Relaxed structures: NbC

In NbC, every Nb atom was replaced by Cr or Hf. Each began in the structure of NbC, and the atoms and the lattice relaxed within its symmetry.

CrC (Fm-3m), relaxed in LDA (GPAW):
{"group": "Fm-3m", "cell": {"a": 3.998}, "sites": [["C", "4a", 0, 0, 0], ["Cr", "4b", 0, 0, 0.5]]}
